Computed properties of Y4PtCu3 (Pmm2)

The starting structure is a calculated one from the Alexandria database (agm005918105).

The geometry is from r2SCAN (500 eV cutoff) under symmetry constraints. Values from the hybrid HSE06, PBEsol and the hybrid HISS+SOC follow a separate relaxation.

Computing times, on virtual CPUs of a shared AMD EPYC server
Method | k-points | One run
r2SCAN | 10×9×4 | 2.4 min on 1 CPU
PBEsol | 10×9×4 | 76 s on 1 CPU
r2SCAN+rVV10 | 10×9×4 | 82 s on 1 CPU
HSE06 | 8×7×3 | 55 s on 6 CPUs
HISS+SOC | 8×7×3 | 4.2 min on 16 CPUs
One run is the wall time to compute the 8-atom cell from scratch, at fixed geometry with those k-points, plus any analysis of its bands, orbitals and charges, which differs between methods.

HSE06 tends to make a metal's bands too wide and its moments too large, so a GGA is often nearer to measurement. HISS+SOC tends to make a metal's bands too wide and its moments too large, so a GGA is often nearer to measurement. HISS is a doubly range-separated hybrid on PBE, with exact exchange only at middle range. The density of states is a broadened average over interpolated bands, and can be 20% or more from the value at the Fermi level itself.

Property | r2SCAN | HSE06 | PBEsol | HISS+SOC
Formation energy (eV/atom) | −0.553 | −0.562 | −0.505 | n/a
Volume per atom (Å³) | 21.73 | 22.11 | 21.01 | 22.18
Bulk modulus (GPa) | 79 | 73 | 82 | n/a
Density of states within 0.4 eV of E_F (states/eV per atom) | 0.71 | 0.60 | 0.76 | 0.57
Shear modulus (GPa) | 23 | n/a | 25 | n/a
Debye temperature from elasticity (K) | 218 | n/a | 225 | n/a

It has no band gap in r2SCAN. It has none in HSE06 or HISS+SOC either.

At 0 K, PBEsol finds no imaginary vibration at the zone centre.

The crystal is orthorhombic (Pmm2). Its primitive cell in extended XYZ format, in Å:
8
Lattice="3.7709 0 0 0 4.4582 0 0 0 10.3422" pbc="T T T"
Cu 0 2.229 5.829
Cu 1.885 0 2.174
Cu 1.885 2.229 0.735
Y 0 0 0.008
Y 0 2.229 2.89
Y 1.885 0 5.211
Y 1.885 2.229 8.061
Pt 0 0 7.433